Relaxed structures: MgSO4

In MgSO4, a fraction x of the Mg atoms was replaced by Cd. Every composition used one cell of 12 atoms with 2 of these sites, and the atoms and the lattice relaxed.

MgCdS2O8 (Amm2), relaxed in r2SCAN (VASP):
{"group": "Amm2", "cell": {"a": 6.55, "b": 6.555, "c": 6.569}, "sites": [["Cd", "2a", 0, 0, 0.6721], ["Mg", "2b", 0.5, 0, 0.3994], ["O", "4c", 0.1843, 0, 0.2979], ["O", "4c", 0.3269, 0, 0.6827], ["O", "4d", 0, 0.1797, 0.0317], ["O", "4e", 0.5, 0.1832, 0.9537], ["S", "2a", 0, 0, 0.1685], ["S", "2b", 0.5, 0, 0.8281]]}
